Monoclinic TiNi2Te3 from first principles

The starting structure is a calculated one from the Alexandria database (agm002191247).

Method
Structure relaxed by r2SCAN+D3(BJ) in the program VASP. Relaxed separately: rev-vdW-DF2 (VASP) and BEEF-vdW (VASP).

Computing times, on virtual CPUs of a shared Intel Xeon server
Method | k-points | One run
r2SCAN+D3(BJ) (VASP) | 4×8×3 | not given
rev-vdW-DF2 (VASP) | 4×8×3 | not given
BEEF-vdW (VASP) | 4×8×3 | not given
r2SCAN+rVV10 (VASP) | 4×8×3 | not given
PBEsol+DMFT (w2dynamics) | 10×6×4 | 13 min on 16 CPUs
One run is the wall time to compute the 12-atom cell from scratch, at fixed geometry with those k-points, plus any analysis of its bands, orbitals and charges, which differs between methods. DMFT's k-points and times are for primitive cells, which can have fewer atoms, and one run covers its bands and all the iterations of its loop.

The properties listed below are for a state with no moment on Ni. BEEF-vdW is a GGA with nonlocal correlation for dispersion forces, fitted with surface chemistry in mind. The density of states is a broadened average over interpolated bands, and can be 20% or more from the value at the Fermi level itself.

Structure
The crystal is monoclinic (P21/m). Its primitive cell in POSCAR format:
TiNi2Te3
1.0
7.2824 0 0.1371
0 3.7851 0
-3.0004 0 9.5973
Ti Ni Te
2 4 6
Direct
0.1963 0.75 0.7
0.8037 0.25 0.3
0.045 0.75 0.4324
0.955 0.25 0.5676
0.594 0.75 0.0868
0.406 0.25 0.9132
0.5728 0.75 0.8333
0.4272 0.25 0.1667
0.7238 0.75 0.4967
0.2762 0.25 0.5033
0.9574 0.75 0.1678
0.0426 0.25 0.8322

Properties
Property | r2SCAN+D3(BJ) | rev-vdW-DF2 | BEEF-vdW
Formation energy (eV/atom) | −0.520 | −0.471 | −0.458
Volume per atom (Å³) | 22.17 | 22.24 | 23.74
Density of states within 0.4 eV of E_F (states/eV per atom) | 0.77 | 0.81 | 0.86

It has no band gap in r2SCAN+D3(BJ), and the states at the Fermi level are mainly Ni d and Te p. The hybrid HSE06+D3(BJ) in the program VASP has no result, as it failed a test of convergence. Dynamical mean-field theory (PBEsol+DMFT in w2dynamics; U = 8.5 eV and J = 0.93 eV on Ni d; U = 3.7 eV and J = 0.57 eV on Ti d; a static U of 2 eV on Te p) describes the paramagnet at 600 K. Such results depend on U and J, and some true Mott insulators stay metals. The paramagnet is a Fermi liquid. It has a mass enhancement of 1.4 and no large unscreened d moment.